Relaxed structures: ScAgTe2O8

Films of ScAgTe2O8 with (010) faces were cut to different thicknesses. Each has the bulk's composition, and bare surfaces. Indices refer to the conventional cell of the ordered crystal (Cmmm). The in-plane lattice was held at the bulk's, and all atoms relaxed.

ScAgTe2O8 (Cmmm), relaxed in PBEsol (VASP):
{"group": "Cmmm", "cell": {"a": 6.746, "b": 7.15, "c": 6.261}, "sites": [["Ag", "2a", 0, 0, 0], ["O", "4i", 0, 0.3233, 0], ["O", "4j", 0, 0.3115, 0.5], ["O", "8o", 0.219, 0, 0.2677], ["Sc", "2d", 0, 0, 0.5], ["Te", "4l", 0, 0.5, 0.2507]]}

The (010) surface of ScAgTe2O8 (Cmmm), 3.6 Å film, relaxed in r2SCAN (VASP):
12
Lattice="6.2164 0 0 0 6.7679 0 0 0 15.6959" pbc="T T F"
O 0 0 6.603
O 3.108 0 6.557
Te 1.577 0 7.848
Te 4.639 0 7.848
O 1.694 1.912 7.848
O 4.522 1.912 7.848
Ag 0 3.384 7.848
Sc 3.108 3.384 7.848
O 1.694 4.856 7.848
O 4.522 4.856 7.848
O 0 0 9.093
O 3.108 0 9.139

The (010) surface of ScAgTe2O8 (Cmmm), 3.6 Å film, relaxed in PBEsol (VASP):
12
Lattice="6.261 0 0 0 6.7464 0 0 0 15.6959" pbc="T T F"
O 3.13 0 6.549
O 0 0 6.586
Te 1.582 0 7.848
Te 4.679 0 7.848
O 1.687 1.951 7.848
O 4.574 1.951 7.848
Ag 0 3.373 7.848
Sc 3.13 3.373 7.848
O 1.687 4.796 7.848
O 4.574 4.796 7.848
O 0 0 9.11
O 3.13 0 9.147

The (010) surface of ScAgTe2O8 (Cmmm), 7.1 Å film, relaxed in r2SCAN (VASP):
24
Lattice="6.2164 0 0 0 6.7679 0 0 0 19.2707" pbc="T T F"
O 0 0 6.45
O 3.108 0 6.468
Te 1.553 0 7.687
Te 4.664 0 7.687
O 1.687 1.883 7.759
O 4.529 1.883 7.759
Ag 0 3.384 7.798
O 1.687 4.885 7.759
O 4.529 4.885 7.759
Sc 3.108 3.384 8.114
O 0 0 8.956
O 3.108 0 9.099
O 3.108 3.384 10.172
O 0 3.384 10.315
Sc 3.108 0 11.156
Ag 0 0 11.473
O 1.687 1.501 11.512
O 4.529 1.501 11.512
O 1.687 5.267 11.512
O 4.529 5.267 11.512
Te 1.553 3.384 11.584
Te 4.664 3.384 11.584
O 0 3.384 12.821
O 3.108 3.384 12.803

The (010) surface of ScAgTe2O8 (Cmmm), 7.1 Å film, relaxed in PBEsol (VASP):
24
Lattice="6.261 0 0 0 6.7464 0 0 0 19.2707" pbc="T T F"
O 0 0 6.425
O 3.13 0 6.444
Te 1.562 0 7.676
Te 4.699 0 7.676
O 1.686 1.916 7.752
O 4.575 1.916 7.752
Ag 0 3.373 7.846
O 1.686 4.83 7.752
O 4.575 4.83 7.752
Sc 3.13 3.373 8.127
O 0 0 8.967
O 3.13 0 9.098
O 3.13 3.373 10.172
O 0 3.373 10.304
Sc 3.13 0 11.144
Ag 0 0 11.424
O 1.686 1.457 11.518
O 4.575 1.457 11.518
O 1.686 5.29 11.518
O 4.575 5.29 11.518
Te 1.562 3.373 11.594
Te 4.699 3.373 11.594
O 0 3.373 12.845
O 3.13 3.373 12.827

The (010) surface of ScAgTe2O8 (Cmmm), 10.7 Å film, relaxed in r2SCAN (VASP):
36
Lattice="6.2164 0 0 0 6.7679 0 0 0 22.8455" pbc="T T F"
O 0 0 6.537
O 3.108 0 6.538
Ag 0 3.384 7.427
Te 1.564 0 7.773
Te 4.652 0 7.773
O 1.677 1.89 7.795
O 4.539 1.89 7.795
O 1.677 4.878 7.795
O 4.539 4.878 7.795
Sc 3.108 3.384 8.055
O 0 0 9.035
O 3.108 0 9.172
O 3.108 3.384 10.115
O 0 3.384 10.161
Ag 0 0 11.423
Sc 3.108 0 11.423
O 1.676 1.531 11.423
O 4.54 1.531 11.423
Te 1.523 3.384 11.423
Te 4.693 3.384 11.423
O 1.676 5.237 11.423
O 4.54 5.237 11.423
O 0 3.384 12.685
O 3.108 3.384 12.731
O 3.108 0 13.674
O 0 0 13.811
Sc 3.108 3.384 14.791
Te 1.564 0 15.073
Te 4.652 0 15.073
O 1.677 1.89 15.05
O 4.539 1.89 15.05
O 1.677 4.878 15.05
O 4.539 4.878 15.05
Ag 0 3.384 15.419
O 0 0 16.308
O 3.108 0 16.307

The (010) surface of ScAgTe2O8 (Cmmm), 10.7 Å film, relaxed in PBEsol (VASP):
36
Lattice="6.261 0 0 0 6.7464 0 0 0 22.8455" pbc="T T F"
O 0 0 6.527
O 3.13 0 6.523
Ag 0 3.373 7.643
Te 1.574 0 7.77
Te 4.687 0 7.77
O 1.679 1.924 7.777
O 4.582 1.924 7.777
O 1.679 4.822 7.777
O 4.582 4.822 7.777
Sc 3.13 3.373 8.05
O 0 0 9.064
O 3.13 0 9.18
O 0 3.373 10.148
O 3.13 3.373 10.099
Ag 0 0 11.423
Sc 3.13 0 11.423
O 1.676 1.49 11.423
O 4.585 1.49 11.423
Te 1.538 3.373 11.423
Te 4.723 3.373 11.423
O 1.676 5.256 11.423
O 4.585 5.256 11.423
O 0 3.373 12.698
O 3.13 3.373 12.746
O 3.13 0 13.665
O 0 0 13.781
Sc 3.13 3.373 14.795
Te 1.574 0 15.076
Te 4.687 0 15.076
O 1.679 1.924 15.069
O 4.582 1.924 15.069
O 1.679 4.822 15.069
O 4.582 4.822 15.069
Ag 0 3.373 15.202
O 0 0 16.319
O 3.13 0 16.323
